Relaxed structures: NpAs

Films of NpAs with (110) faces were cut to different thicknesses. Each has the bulk's composition, and bare surfaces. The in-plane lattice was held at the bulk's, and all atoms relaxed.

NpAs (Pm-3m), spin-polarized, relaxed in PBEsol (VASP):
{"group": "Pm-3m", "cell": {"a": 3.433}, "sites": [["As", "1b", 0.5, 0.5, 0.5], ["Np", "1a", 0, 0, 0]]}

The (110) surface of NpAs (Pm-3m), 7.3 Å film, spin-polarized, relaxed in PBEsol (VASP):
6
Lattice="3.4334 0 0 0 4.8555 0 0 0 17.8555" pbc="T T F"
As 1.717 0 6.331
Np 0 2.428 6.632
Np 0 0 8.928
As 1.717 2.428 8.928
Np 0 2.428 11.224
As 1.717 0 11.524

The (110) surface of NpAs (Pm-3m), 9.7 Å film, spin-polarized, relaxed in PBEsol (VASP):
8
Lattice="3.4334 0 0 0 4.8555 0 0 0 20.2833" pbc="T T F"
As 1.717 0 6.326
Np 0 2.428 6.662
Np 0 0 8.862
As 1.717 2.428 8.974
As 1.717 0 11.309
Np 0 2.428 11.421
Np 0 0 13.621
As 1.717 2.428 13.957

The (110) surface of NpAs (Pm-3m), 12.1 Å film, spin-polarized, relaxed in PBEsol (VASP):
10
Lattice="3.4334 0 0 0 4.8555 0 0 0 22.711" pbc="T T F"
As 1.717 0 6.329
Np 0 2.428 6.653
Np 0 0 8.887
As 1.717 2.428 8.953
As 1.717 0 11.356
Np 0 2.428 11.356
Np 0 0 13.824
As 1.717 2.428 13.758
Np 0 2.428 16.058
As 1.717 0 16.382

The (110) surface of NpAs (Pm-3m), 14.6 Å film, spin-polarized, relaxed in PBEsol (VASP):
12
Lattice="3.4334 0 0 0 4.8555 0 0 0 25.1388" pbc="T T F"
As 1.717 0 6.331
Np 0 2.428 6.656
Np 0 0 8.884
As 1.717 2.428 8.958
As 1.717 0 11.338
Np 0 2.428 11.377
Np 0 0 13.762
As 1.717 2.428 13.801
As 1.717 0 16.18
Np 0 2.428 16.255
Np 0 0 18.483
As 1.717 2.428 18.808
